Relaxed structures: In3P2As

The amount of Se in In3P2As was varied, by putting it in place of one P atom (site 2 of 2) in cells of 24 and 12 atoms. In each cell the atoms and the lattice relaxed.

Se substituting for P (site 2 of 2) in In3P2As (P3m1), 12.5% Se, relaxed in PBE (GPAW):
{"group": "P3m1", "cell": {"a": 8.614, "c": 10.458}, "sites": [["As", "1c", "2/3", "1/3", 0.5832], ["As", "3d", 0.1689, 0.3378, 0.582], ["In", "1a", 0, 0, 0.654], ["In", "1b", "1/3", "2/3", 0.0033], ["In", "1c", "2/3", "1/3", 0.3274], ["In", "3d", 0.1674, 0.3348, 0.3251], ["In", "3d", 0.3516, 0.1758, 0.0051], ["In", "3d", 0.501, 0.002, 0.672], ["P", "1b", "1/3", "2/3", 0.2491], ["P", "3d", 0.0027, 0.5014, 0.9196], ["P", "3d", 0.3333, 0.1667, 0.2506], ["Se", "1a", 0, 0, 0.9194]]}

Se substituting for P (site 2 of 2) in In3P2As (P3m1), 25% Se, relaxed in PBE (GPAW):
12
Lattice="4.3246 0 0 -2.1623 3.7452 0 0 0 21.2518" pbc="T T T"
P 0 0 2.567
In 2.162 1.248 3.338
As 2.162 1.248 6.05
In 0 2.497 6.906
Se 0 2.497 9.697
In 0 0 10.84
P 0 0 13.42
In 2.162 1.248 14.243
As 2.162 1.248 16.913
In 0 2.497 17.837
P 0 2.497 20.421
In 0 0 21.219
